Relaxed structures: Ga4AlP2As3

Films of Ga4AlP2As3 with (11-20) faces were cut to different thicknesses. Each has the bulk's composition, and bare surfaces. Indices refer to the conventional cell of the ordered crystal (R3m). The in-plane lattice was held at the bulk's, and all atoms relaxed.

The (11-20) surface of Ga4AlP2As3 (R3m), 3.9 Å film, relaxed in LDA (VASP):
20
Lattice="16.1237 0 0 -0.9503 6.7129 0 0 0 14.9572" pbc="T T F"
As 15.033 1.163 6.204
As 1.772 3.892 6.21
As 11.223 5.137 6.207
P 8.369 2.486 6.397
P 4.592 6.563 6.362
Ga 12.937 0.492 7.187
Ga -0.323 3.224 7.197
Ga 9.125 4.514 7.201
Ga 2.551 5.932 7.224
Al 6.321 1.838 7.269
Ga 3.026 2.576 7.734
Al 5.845 5.194 7.689
Ga 9.6 1.157 7.756
Ga 12.462 3.848 7.77
Ga -0.799 6.581 7.761
P 5.067 3.207 8.595
P 7.894 5.843 8.56
As 2.247 0.536 8.748
As 11.698 1.781 8.751
As 14.558 4.52 8.753

The (11-20) surface of Ga4AlP2As3 (R3m), 5.9 Å film, relaxed in LDA (VASP):
30
Lattice="16.1237 0 0 -0.9503 6.7129 0 0 0 16.9144" pbc="T T F"
As 15.197 0.976 6.217
As 1.977 3.684 6.229
As 11.343 4.977 6.22
P 8.504 2.345 6.359
P 4.787 6.392 6.364
Ga 12.914 0.51 6.825
Ga -0.312 3.221 6.83
Al 6.308 1.862 6.913
Ga 9.078 4.522 6.891
Ga 2.59 5.921 6.857
Ga 15.942 0.219 8.457
As 2.257 0.512 8.457
Ga 9.239 1.473 8.457
As 11.672 1.803 8.457
Ga 2.756 2.909 8.457
P 5.112 3.182 8.457
Ga 12.107 4.214 8.457
As 14.551 4.519 8.457
Al 5.55 5.537 8.457
P 7.908 5.83 8.457
Al 6.308 1.862 10.002
Ga 9.078 4.522 10.023
Ga 12.914 0.51 10.09
Ga -0.312 3.221 10.085
Ga 2.59 5.921 10.057
P 8.504 2.345 10.555
P 4.787 6.392 10.55
As 15.197 0.976 10.698
As 1.977 3.684 10.685
As 11.343 4.977 10.694

The (11-20) surface of Ga4AlP2As3 (R3m), 7.8 Å film, relaxed in LDA (VASP):
40
Lattice="16.1237 0 0 -0.9503 6.7129 0 0 0 18.8716" pbc="T T F"
As 15.197 0.974 6.173
As 1.995 3.68 6.187
As 11.322 4.981 6.177
P 8.511 2.344 6.393
P 4.787 6.401 6.362
Ga 12.954 0.457 6.904
Ga -0.254 3.167 6.902
Ga 2.624 5.872 6.945
Al 6.353 1.821 7.05
Ga 9.113 4.491 7.006
Ga 16.019 0.131 8.319
Ga 2.816 2.833 8.334
Ga 12.198 4.129 8.3
Ga 9.323 1.405 8.385
Al 5.59 5.478 8.363
As 2.304 0.461 8.499
As 11.733 1.751 8.512
P 5.145 3.146 8.529
As 14.608 4.461 8.484
P 7.934 5.79 8.516
P 4.67 6.502 10.343
As 15.083 1.105 10.388
P 8.409 2.433 10.356
As 1.829 3.818 10.372
As 11.258 5.107 10.36
Al 6.065 2.121 10.508
Ga 8.848 4.761 10.486
Ga 2.341 6.189 10.538
Ga 12.673 0.773 10.571
Ga 15.544 3.487 10.553
Al 5.877 5.178 11.822
Ga 9.588 1.135 11.865
Ga 3.099 2.516 11.927
Ga 12.479 3.814 11.967
Ga -0.729 6.523 11.969
P 5.262 3.045 12.51
P 8.036 5.7 12.479
As 2.47 0.324 12.684
As 11.797 1.625 12.695
As 14.722 4.33 12.699
